Relaxed structures: WMoS3Se

In WMoS3Se, one S atom in 18 (site 5 of 6) was replaced by N, P or Cl. All runs used one cell of 36 atoms, in which the atoms and the lattice relaxed.

N substituting for S (site 5 of 6) in WMoS3Se (P3m1), 1 in 18, spin-polarized, relaxed in PBE+D3(BJ) (VASP):
{"group": "P31m", "cell": {"a": 5.499, "c": 24.444}, "sites": [["Mo", "1a", 0, 0, 0.6275], ["Mo", "2b", "1/3", "2/3", 0.6273], ["Mo", "3c", 0, 0.6667, 0.3829], ["N", "1a", 0, 0, 0.9171], ["S", "1a", 0, 0, 0.446], ["S", "1a", 0, 0, 0.8061], ["S", "2b", "1/3", "2/3", 0.446], ["S", "2b", "1/3", "2/3", 0.813], ["S", "2b", "1/3", "2/3", 0.9387], ["S", "3c", 0, 0.6659, 0.691], ["S", "3c", 0, 0.667, 0.5638], ["S", "3c", 0, 0.6673, 0.0536], ["Se", "1a", 0, 0, 0.3123], ["Se", "2b", "1/3", "2/3", 0.3123], ["Se", "3c", 0, 0.6665, 0.1883], ["W", "1a", 0, 0, 0.1173], ["W", "2b", "1/3", "2/3", 0.1172], ["W", "3c", 0, 0.6824, 0.8754]]}

P substituting for S (site 5 of 6) in WMoS3Se (P3m1), 1 in 18, relaxed in PBE+D3(BJ) (VASP):
{"group": "P31m", "cell": {"a": 5.522, "c": 24.331}, "sites": [["Mo", "1a", 0, 0, 0.628], ["Mo", "2b", "1/3", "2/3", 0.628], ["Mo", "3c", 0, 0.6667, 0.3824], ["P", "1a", 0, 0, 0.9393], ["S", "1a", 0, 0, 0.4456], ["S", "1a", 0, 0, 0.8096], ["S", "2b", "1/3", "2/3", 0.4456], ["S", "2b", "1/3", "2/3", 0.8097], ["S", "2b", "1/3", "2/3", 0.9374], ["S", "3c", 0, 0.6666, 0.6918], ["S", "3c", 0, 0.6667, 0.5643], ["S", "3c", 0, 0.6685, 0.0521], ["Se", "1a", 0, 0, 0.3117], ["Se", "2b", "1/3", "2/3", 0.3117], ["Se", "3c", 0, 0.6661, 0.187], ["W", "1a", 0, 0, 0.116], ["W", "2b", "1/3", "2/3", 0.1156], ["W", "3c", 0, 0.668, 0.8738]]}

Cl substituting for S (site 5 of 6) in WMoS3Se (P3m1), 1 in 18, relaxed in PBE+D3(BJ) (VASP):
{"group": "P31m", "cell": {"a": 5.509, "c": 24.544}, "sites": [["Cl", "1a", 0, 0, 0.9384], ["Mo", "1a", 0, 0, 0.6267], ["Mo", "2b", "1/3", "2/3", 0.6268], ["Mo", "3c", 0, 0.6665, 0.3825], ["S", "1a", 0, 0, 0.4454], ["S", "1a", 0, 0, 0.811], ["S", "2b", "1/3", "2/3", 0.4454], ["S", "2b", "1/3", "2/3", 0.8065], ["S", "2b", "1/3", "2/3", 0.9373], ["S", "3c", 0, 0.6664, 0.0549], ["S", "3c", 0, 0.6664, 0.5633], ["S", "3c", 0, 0.667, 0.6901], ["Se", "1a", 0, 0, 0.3123], ["Se", "2b", "1/3", "2/3", 0.3123], ["Se", "3c", 0, 0.6665, 0.1891], ["W", "1a", 0, 0, 0.1183], ["W", "2b", "1/3", "2/3", 0.1183], ["W", "3c", 0, 0.6507, 0.8717]]}
